Relaxed structures: ScOs2

The amount of Zr in ScOs2 was varied, by putting it in place of one Sc atom in cells of 36 and 12 atoms. In each cell the atoms and the lattice relaxed.

ScOs2 (P63/mmc), relaxed in PBE (VASP):
{"group": "P6_3/mmc", "cell": {"a": 5.198, "c": 8.591}, "sites": [["Os", "2a", 0, 0, 0], ["Os", "6h", 0.173, 0.3459, 0.75], ["Sc", "4f", "1/3", "2/3", 0.067]]}

Zr substituting for Sc in ScOs2 (P63/mmc), 8.33% Zr, relaxed in r2SCAN (VASP):
{"group": "P31m", "cell": {"a": 8.963, "c": 8.572}, "sites": [["Os", "3c", 0, 0.1606, 0.7499], ["Os", "3c", 0, 0.3323, 0.5004], ["Os", "3c", 0, 0.3333, 0.0003], ["Os", "3c", 0, 0.5071, 0.2505], ["Os", "6d", 0.1609, 0.8274, 0.2499], ["Os", "6d", 0.1728, 0.5063, 0.75], ["Sc", "1a", 0, 0, 0.0628], ["Sc", "2b", "1/3", "2/3", 0.0671], ["Sc", "2b", "1/3", "2/3", 0.4331], ["Sc", "3c", 0, 0.6649, 0.5682], ["Sc", "3c", 0, 0.6665, 0.9329], ["Zr", "1a", 0, 0, 0.4311]]}

Zr substituting for Sc in ScOs2 (P63/mmc), 8.33% Zr, relaxed in PBE (VASP):
{"group": "P31m", "cell": {"a": 9.015, "c": 8.579}, "sites": [["Os", "3c", 0, 0.1605, 0.7499], ["Os", "3c", 0, 0.3323, 0.5004], ["Os", "3c", 0, 0.3334, 0.0003], ["Os", "3c", 0, 0.5071, 0.2505], ["Os", "6d", 0.1607, 0.8273, 0.2499], ["Os", "6d", 0.1729, 0.5064, 0.75], ["Sc", "1a", 0, 0, 0.0626], ["Sc", "2b", "1/3", "2/3", 0.0669], ["Sc", "2b", "1/3", "2/3", 0.4332], ["Sc", "3c", 0, 0.6648, 0.568], ["Sc", "3c", 0, 0.6665, 0.9331], ["Zr", "1a", 0, 0, 0.4313]]}

Zr substituting for Sc in ScOs2 (P63/mmc), 25% Zr, relaxed in r2SCAN (VASP):
12
Lattice="5.1737 0 0 -2.5869 4.4806 0 0 0 8.593" pbc="T T T"
Os 0 0 0.009
Sc 0 2.987 0.536
Os 1.34 0.774 2.15
Os 3.834 0.774 2.15
Os 2.587 2.933 2.15
Zr 0 2.987 3.708
Os 0 0 4.31
Sc 2.587 1.494 4.897
Os 0 1.546 6.444
Os -1.248 3.707 6.444
Os 1.248 3.707 6.444
Sc 2.587 1.494 8.022

Zr substituting for Sc in ScOs2 (P63/mmc), 25% Zr, relaxed in PBE (VASP):
12
Lattice="5.2025 0 0 -2.6013 4.5055 0 0 0 8.6025" pbc="T T T"
Os 0 0 0.007
Sc 0 3.004 0.534
Os 1.348 0.778 2.153
Os 3.854 0.778 2.153
Os 2.601 2.949 2.153
Zr 0 3.004 3.715
Os 0 0 4.313
Sc 2.601 1.502 4.902
Os 0 1.556 6.451
Os -1.254 3.728 6.451
Os 1.254 3.728 6.451
Sc 2.601 1.502 8.033
